Triclinic Tl4MnO4 from first principles

The starting structure is that of Na4TiO4 (P-1), with Ti replaced by Mn, and Na replaced by Tl.

VASP relaxed the atoms and the lattice in PBE+U, with PBE PAW potentials (O, Mn_pv, Tl_d), a 520 eV cutoff, Gaussian smearing of 0.05 eV, U = 3.9 eV on Mn d and 4×4×3 k-points along the computed cell's own vectors. r2SCAN was run once at that geometry, with no U, from the same starting spins. The spins are collinear and spin–orbit coupling is left out, so no moment has an orbital part. An atom's moment is the part within a sphere round it, so the atoms' moments needn't add up to the cell's. In a test, such moments on V to Ni lay typically 0.2 to 0.4 μB from measured ordered moments. In a test, a search of spin orders like the one below ended with antiparallel spins for three in four known antiferromagnets, and with parallel ones for seven in eight ferromagnets.

Computing times, on virtual CPUs of a shared Intel Xeon server
Method | k-points | Work | Runs | Total CPU time
PBE+U (VASP) | 4×4×3 | 1 cell of 18 atoms, relaxed | 8 | 6.6 h
r2SCAN (VASP) | 4×4×3 | 1 cell of 18 atoms, fixed geometry | 1 | 1.9 h
A total includes any relaxation, mostly from another method's geometry, and further runs for band edges, spin states, other properties or references, whose cells and meshes can differ.

The atoms moved far, or the cell changed much in shape, as it relaxed. So its bonds may not be those of the starting structure. The PBE+U formation energy is against the pure elements, each relaxed by the same method but with no U on Mn. It includes the fitted corrections of Wang et al. (2021) that the Materials Project uses: −0.687 eV for each O and −1.668 eV for each Mn. In a test on known compounds, such values lay typically 0.05 eV per atom from measured enthalpies, and over 0.18 in one case of ten. It doesn't show whether the crystal is stable against other compounds.

Net spin moment of the 18-atom cell: PBE+U gives 0.00 μB, r2SCAN gives 0.00 μB
Formation energy: PBE+U gives −1.049 eV/atom
Volume: PBE+U gives 20.34 Å³ per atom

In PBE+U the state given has antiparallel spins that cancel, and a gap at the computed k-points. Its spins started with sizes of 5 μB on Mn. The crystal was first relaxed from a start with parallel spins, and one other pattern of signs was then tried at that geometry. That lay 17 meV per atom of Mn below the first state, so it was relaxed in its turn and is the one given. The first had parallel spins, with a net moment of 10.00 μB for this cell. An order that wasn't tried may lie lower. The relaxation kept the symmetry of the atoms and their starting spins. Any distortions of under 0.02 Å were then averaged out.

The crystal is triclinic (P-1). Its 18-atom cell in POSCAR format:
Tl4MnO4
1.0
6.784 0.5994 0.2824
3.0777 6.1774 0.2285
3.6823 0.7661 9.2977
O Mn Tl
8 2 8
Direct
0.8483 0.8788 0.5698
0.1517 0.1212 0.4302
0.7063 0.066 0.1493
0.2937 0.934 0.8507
0.2356 0.529 0.1376
0.7644 0.471 0.8624
0.4861 0.4269 0.3774
0.5139 0.5731 0.6226
0.6282 0.7244 0.7114
0.3718 0.2756 0.2886
0.7439 0.2477 0.5091
0.2561 0.7523 0.4909
0.4588 0.7508 0.0657
0.5412 0.2492 0.9343
0.9544 0.2506 0.0819
0.0456 0.7494 0.9181
0.8288 0.7291 0.3033
0.1712 0.2709 0.6967

Spin moments in μB, in the same order of atoms:
PBE+U: −0.03 0.03 −0.01 0.01 −0.02 0.02 0.05 −0.05 4.49 −4.49 0.00 0.00 0.00 0.00 0.00 0.00 −0.01 0.01
r2SCAN: −0.04 0.04 −0.04 0.04 −0.05 0.05 0.07 −0.07 4.32 −4.32 0.00 0.00 0.00 0.00 0.00 0.00 −0.01 0.01